MoAu3Zn2 (P4/mmm)

This crystal was derived from MoRh3Zn2 (P4/mmm) by replacing Rh by Au.

Structure relaxed by r2SCAN in our DFT code. Relaxed separately: PBEsol (our DFT code).

Computing times, on virtual CPUs of a shared AMD EPYC server
Method | k-points | One run
r2SCAN (our DFT code) | 13×13×4 | 55 s on 1 CPU
PBEsol (our DFT code) | 13×13×4 | 37 s on 1 CPU
OFR2 (VASP) | 13×13×4 | not given
LAK (VASP) | 13×13×4 | not given
HSE06 (our DFT code) | 11×11×3 | 43 s on 4 CPUs
PBEsol+DMFT (w2dynamics) | 16×16×4 | not given
One run is the wall time to compute the 6-atom cell from scratch, at fixed geometry with those k-points, plus any analysis of its bands, orbitals and charges, which differs between methods. DMFT's k-points and times are for primitive cells, which can have fewer atoms, and one run covers its bands and all the iterations of its loop.

A machine-learned potential finds that this structure, once disturbed, distorts and gains at least 19 meV per atom. The plasma energy is the unscreened one, from the bands' slopes on the Fermi surface, which was sampled on a fine grid of its own, and not on the k-mesh. It is not the plasmon's energy, which is shifted by transitions between bands. Among metals that have been measured, Drude fits to optical data mostly come within 10% of such values for simple and noble metals. They are up to about 40% lower for transition metals and their compounds, and lower still for strongly correlated ones. The mean over directions is a root mean square, and can be far from the value in any one direction: here the values in the basal plane and along c differ by a factor of up to 1.6. Spin-orbit coupling can matter with Au: in tests on metals with 5d elements, it lowered the plasma energy by 5% typically and 17% at most. The product ρλ of resistivity and mean free path follows from the Fermi surface alone, which was sampled on a fine grid of its own, and not on the k-mesh. It assumes one mean free path λ for all electrons, and gives neither ρ nor λ by itself. The smaller it is, the less resistivity a thin film's or wire's surfaces add. As a guide to real films it is rough: among metals that have been measured, fits to resistivity against thickness match it for some, and are larger for most, at times tenfold. The mean over directions is a harmonic one, and can be far from the value in any one direction: here the values in the basal plane and along c differ by a factor of up to 2.2. Spin-orbit coupling can matter with Au: in tests on W and Pt, it raised ρλ by 10 to 25%.

Method | Formation energy (eV/atom) | Volume per atom (Å³) | Drude plasma energy (mean over directions), in eV | Resistivity times mean free path, ρλ (mean over directions), in 10⁻¹⁶ Ω m²
r2SCAN | −0.026 | 15.78 | 6.29 | 10.27
PBEsol | −0.054 | 15.48 | 6.27 | 9.81

It has no band gap in r2SCAN. It has none in HSE06 either. Dynamical mean-field theory (PBEsol+DMFT in w2dynamics; U = 3.2 eV and J = 0.53 eV on Mo d) describes the paramagnet at 600 K. Such results depend on U and J. The paramagnet is a Fermi liquid. It has a mass enhancement of 1.1 and no large unscreened d moment.

At 0 K, PBEsol finds no imaginary vibration at the zone centre, though the machine-learned potential PET-OMat-S finds it unstable, with imaginary vibration in a supercell of 24 atoms (down to 106i cm⁻¹).

data_MoAu3Zn2
_symmetry_space_group_name_H-M 'P4/mmm'
_symmetry_Int_Tables_number 123
_cell_length_a 2.882
_cell_length_b 2.882
_cell_length_c 11.397
_cell_angle_alpha 90
_cell_angle_beta 90
_cell_angle_gamma 90
loop_
_atom_site_label
_atom_site_fract_x
_atom_site_fract_y
_atom_site_fract_z
Zn1 0 0 0.3367
Mo1 0 0 0
Au1 0.5 0.5 0.5
Au2 0.5 0.5 0.1759